Relaxed structures: CoAgGa

In CoAgGa, the spins of the Co atoms were started parallel, alternating in sign from one plane of Co to the next, or absent. Indices refer to the conventional cell of the ordered crystal (P3m1). On the hexagonal axes of the simpler crystal in which Ga and Co aren't told apart, (0001) is of the type {0001} and (10-10) is of the type {10-10}. The atoms, the lattice and the sizes of the moments relaxed in each state.

CoAgGa (P3m1), spins ferromagnetic, relaxed in PBE (VASP):
{"group": "P3m1", "cell": {"a": 2.827, "c": 6.426}, "sites": [["Ag", "1c", "2/3", "1/3", 0.3408], ["Co", "1b", "1/3", "2/3", 0.686], ["Ga", "1a", 0, 0, 0.9732]]}

CoAgGa (P3m1), spins ferromagnetic, relaxed in PBEsol (Quantum ESPRESSO):
{"group": "P3m1", "cell": {"a": 2.778, "c": 6.298}, "sites": [["Ag", "1c", "2/3", "1/3", 0.3401], ["Co", "1b", "1/3", "2/3", 0.6854], ["Ga", "1a", 0, 0, 0.9745]]}

CoAgGa (P3m1), spins ferromagnetic, relaxed in rSCAN (GPAW):
{"group": "P3m1", "cell": {"a": 2.802, "c": 6.436}, "sites": [["Ag", "1c", "2/3", "1/3", 0.339], ["Co", "1b", "1/3", "2/3", 0.6832], ["Ga", "1a", 0, 0, 0.9778]]}

CoAgGa (P3m1), spins ferromagnetic, relaxed in vdW-DF-cx (SIESTA):
{"group": "P3m1", "cell": {"a": 2.791, "c": 6.343}, "sites": [["Ag", "1c", "2/3", "1/3", 0.3421], ["Co", "1b", "1/3", "2/3", 0.6847], ["Ga", "1a", 0, 0, 0.9732]]}

CoAgGa (P3m1), spins alternating (0001) planes, relaxed in PBE (VASP):
{"group": "P3m1", "cell": {"a": 2.829, "c": 6.421}, "sites": [["Ag", "1c", "2/3", "1/3", 0.3406], ["Co", "1b", "1/3", "2/3", 0.6862], ["Ga", "1a", 0, 0, 0.9732]]}

CoAgGa (P3m1), spins alternating (0001) planes, relaxed in vdW-DF-cx (SIESTA):
{"group": "P3m1", "cell": {"a": 2.791, "c": 6.335}, "sites": [["Ag", "1b", "1/3", "2/3", 0.658], ["Co", "1c", "2/3", "1/3", 0.3148], ["Ga", "1a", 0, 0, 0.0272]]}

CoAgGa (started in P3m1), spins alternating (10-10) planes, relaxed in PBE (VASP):
{"group": "Pm", "cell": {"a": 4.968, "b": 2.808, "c": 6.379, "beta": 90.52}, "sites": [["Ag", "1a", 0.6657, 0, 0.6596], ["Ag", "1b", 0.1657, 0.5, 0.6598], ["Co", "1a", 0.334, 0, 0.3132], ["Co", "1b", 0.8346, 0.5, 0.3132], ["Ga", "1a", 0, 0, 0.027], ["Ga", "1b", 0.5, 0.5, 0.0272]]}

CoAgGa (started in P3m1), spins alternating (10-11) planes, relaxed in PBE (VASP):
{"group": "Cm", "cell": {"a": 4.976, "b": 2.803, "c": 6.379, "beta": 90.46}, "sites": [["Ag", "2a", 0.335, 0, 0.3403], ["Co", "2a", 0.166, 0.5, 0.687], ["Ga", "2a", 0.499, 0.5, 0.9727]]}

CoAgGa (P3m1), no spin, relaxed in PBE (VASP):
{"group": "P3m1", "cell": {"a": 2.828, "c": 6.354}, "sites": [["Ag", "1c", "2/3", "1/3", 0.3405], ["Co", "1b", "1/3", "2/3", 0.6881], ["Ga", "1a", 0, 0, 0.9715]]}

CoAgGa (P3m1), no spin, relaxed in PBEsol (Quantum ESPRESSO):
{"group": "P3m1", "cell": {"a": 2.777, "c": 6.243}, "sites": [["Ag", "1c", "2/3", "1/3", 0.3399], ["Co", "1b", "1/3", "2/3", 0.6874], ["Ga", "1a", 0, 0, 0.9728]]}

CoAgGa (P3m1), no spin, relaxed in rSCAN (GPAW):
{"group": "P3m1", "cell": {"a": 2.793, "c": 6.288}, "sites": [["Ag", "1c", "2/3", "1/3", 0.34], ["Co", "1b", "1/3", "2/3", 0.6888], ["Ga", "1a", 0, 0, 0.9712]]}

CoAgGa (P3m1), no spin, relaxed in vdW-DF-cx (SIESTA):
{"group": "P3m1", "cell": {"a": 2.789, "c": 6.294}, "sites": [["Ag", "1c", "2/3", "1/3", 0.3416], ["Co", "1b", "1/3", "2/3", 0.6863], ["Ga", "1a", 0, 0, 0.972]]}
